Trigonal CaBe2N2 from first principles

This crystal was derived from MgBe2N2 (P-3m1) by replacing Mg by Ca.

We optimised the atoms and lattice with plane-wave PBEsol in VASP, keeping the symmetry. We then ran G0W0@LDA (ABINIT) and rSCAN (Quantum ESPRESSO) on the result. For comparison we relaxed it with the machine-learned potential PET-MAD-S 1.6.

Computing times, on virtual CPUs of a shared Intel Xeon server
Method | k-points | One run
PBEsol (VASP) | 10×10×5 | not given
rSCAN (Quantum ESPRESSO) | 10×10×5 | 3.4 min on 1 CPU
HSE06@PBE (GPAW) | 5×5×3 | not given
G0W0@LDA (ABINIT) | 5×5×2 | not given
PET-MAD-S 1.6 | n/a | under 1 s on 1 CPU
One run is the wall time to compute the 5-atom cell from scratch, at fixed geometry with those k-points, plus any analysis of its bands, orbitals and charges, which differs between methods.

The G0W0@LDA k-mesh misses a band edge, which was reached by a step of 0.20 eV along the PBEsol bands.

data_CaBe2N2
_symmetry_space_group_name_H-M 'P-3m1'
_symmetry_Int_Tables_number 164
_cell_length_a 3.074
_cell_length_b 3.074
_cell_length_c 5.513
_cell_angle_alpha 90
_cell_angle_beta 90
_cell_angle_gamma 120
loop_
_atom_site_label
_atom_site_fract_x
_atom_site_fract_y
_atom_site_fract_z
Be1 0.6667 0.3333 0.3859
N1 0.3333 0.6667 0.2977
Ca1 0 0 0

Property | Method and value
Band gap (eV) | PBEsol gives 1.83, G0W0@LDA gives 3.57, rSCAN gives 2.36
Formation energy (eV/atom) | PBEsol gives −1.153, PET-MAD-S 1.6 gives −1.201
Volume per atom (Å³) | PBEsol gives 9.03, PET-MAD-S 1.6 gives 9.12
Mean static permittivity | PBEsol gives 14.5
Bulk modulus (GPa) | PBEsol gives 165, PET-MAD-S 1.6 gives 158
Harmonic-mean electron mass (m_e) | PBEsol gives 0.613, rSCAN gives 0.620
Harmonic-mean hole mass (m_e) | PBEsol gives 0.55, rSCAN gives 0.56

In PBEsol the gap is indirect; the valence edge is mainly N p; the conduction edge is mainly Ca d.

A sample of this composition has been made, with a cell that fits I4/mcm (Somer et al., 2004).

At 0 K, PBEsol finds no imaginary vibration at the zone centre.